Triclinic BeCdGeSO3 from first principles

This crystal was built from BeCdGeO4 (I-4) by replacing 25% of the O by S in an ordered pattern.

The geometry is from r2SCAN (our DFT code, 500 eV cutoff). Values from the hybrid HSE06 (VASP), PBEsol (our DFT code) and the hybrid SCAN0 (VASP) follow a separate relaxation.

Computing times, on virtual CPUs of a shared AMD EPYC server
Method | k-points | One run
r2SCAN (our DFT code) | 8×8×8 | 2.5 min on 1 CPU
PBEsol (our DFT code) | 8×8×8 | 2.1 min on 1 CPU
r2SCAN+D3(BJ) (our DFT code) | 8×8×8 | 85 s on 1 CPU
SCAN0 (VASP) | 3×3×3 | not given
HSE06 (VASP) | 3×3×3 | not given
One run is the wall time to compute the 7-atom cell from scratch, at fixed geometry with those k-points, plus any analysis of its bands, orbitals and charges, which differs between methods. Semilocal runs correct the energies, forces and stresses of SCAN0 (VASP) and HSE06 (VASP) for a coarse k-mesh, and a single run's time leaves them out.

The cell's proportions changed by 22% as it relaxed. The formation energy's elemental references include the S8 molecule. SCAN0 is a global hybrid on the meta-GGA SCAN. SCAN0 typically makes a semiconductor's gap 0.7 eV too wide. The HSE06 k-mesh is coarse, which can put its gap about 0.05 eV off.

Band gap (eV): r2SCAN gives 2.56, HSE06 gives 3.36, PBEsol gives 2.00, SCAN0 gives 4.41
Formation energy (eV/atom): r2SCAN gives −1.696, HSE06 gives −1.622, PBEsol gives −1.555
Volume per atom (Å³): r2SCAN gives 14.22, HSE06 gives 14.33, PBEsol gives 14.05, SCAN0 gives 14.04
Mean static permittivity: r2SCAN gives 9.6, PBEsol gives 10.1
Bulk modulus (GPa): PBEsol gives 85
Harmonic-mean electron mass (m_e): r2SCAN gives 0.300, HSE06 gives 0.305, PBEsol gives 0.276
Mean electronic permittivity: r2SCAN gives 4.03, PBEsol gives 4.50

In r2SCAN the gap is indirect; the valence edge is mainly S p and O p.

At 0 K, r2SCAN finds no imaginary vibration at the zone centre.

The crystal is triclinic (P1). Its primitive cell in fractional coordinates:
a, b, c = 5.631, 5.179, 5.731 Å; α, β, γ = 121.51°, 131.51°, 83.28°
Be 0.2652 0.7707 0.5753
S 0.1285 0.566 0.0084
O 0.3729 0.4878 0.6145
O 0.5583 0.1102 0.8973
O 0.9142 0.787 0.4398
Ge 0.5116 0.4852 0.9925
Cd 0.9993 0.043 0.9723

Be has 3 O at 1.57 to 1.59 and 1 S at 2.36 Å; Cd has 3 O at 2.24 to 2.30 and 2 S at 2.57 to 2.75 Å; Ge has 3 O at 1.76 and 1 S at 2.20 Å.